Crystal record: Ac4Se2TeSH4 (C2/m)

Ac4Se2TeSH4 was derived from Ac2SeTeF2 (P-3m1) by replacing F by H, then replacing 50% of the Te by S in an ordered pattern.

How was it computed?
Structure relaxed by HSE06 in the program VASP. Relaxed separately: r2SCAN (VASP).

Computing times, on virtual CPUs of a shared Intel Xeon server
Method | k-points | One run
HSE06 (VASP) | 3×3×3 | 9.7 min on 16 CPUs
r2SCAN (VASP) | 6×6×6 | 3.4 min on 12 CPUs
mTASK (VASP) | 6×6×6 | 5.9 min on 4 CPUs
CAM-B3LYP (VASP) | 3×3×3 | 5.6 min on 16 CPUs
One run is the wall time to compute the 12-atom cell from scratch, at fixed geometry with those k-points, plus any analysis of its bands, orbitals and charges, which differs between methods. Semilocal runs correct the energies, forces and stresses of HSE06 (VASP) for a coarse k-mesh, and a single run's time leaves them out.

Spin-orbit coupling is left out of the properties listed below, though the crystal holds Ac and Te. The formation energy's elemental references include the S8 molecule. The HSE06 k-mesh is coarse, which can put its gap about 0.1 eV off.

Where are the atoms?
The crystal is monoclinic (C2/m). Its primitive cell in extended XYZ format, in Å:
12
Lattice="-2.1434 3.7125 0 -6.4659 -3.7331 0.0134 2.1479 3.715 8.3392" pbc="T T T"
H 0.001 2.475 6.232
H -4.295 2.47 6.226
H -6.462 1.219 2.121
H -2.166 1.224 2.126
Se -2.125 3.723 4.17
Se -4.336 -0.029 4.182
S 0 0 0
Te -4.305 -0.01 0.007
Ac -6.516 -1.287 2.073
Ac -4.271 2.484 2.18
Ac 0.054 4.981 6.279
Ac -2.19 1.211 6.173

What is known of its stability?
At 0 K, the machine-learned potential PET-OMat-S+D3(BJ) finds no imaginary vibration in a supercell of 24 atoms. Its HSE06 energy of mixing from Ac2SeTeH2 and Ac2SeSH2 in the P-3m1 structure is +25 meV/atom.

What does the calculation predict?
Band gap (eV): HSE06 gives 3.04, r2SCAN gives 2.73
Formation energy (eV/atom): HSE06 gives −1.634, r2SCAN gives −1.689
Volume per atom (Å³): HSE06 gives 22.26, r2SCAN gives 22.59

In HSE06 the gap is indirect; the conduction edge is mainly Ac d. CAM-B3LYP typically makes a semiconductor's gap 2.5 eV too wide. The hybrid CAM-B3LYP in the program VASP disagrees on the band gap, giving 6.26 eV. mTASK in the program VASP disagrees on the band gap, giving 3.94 eV.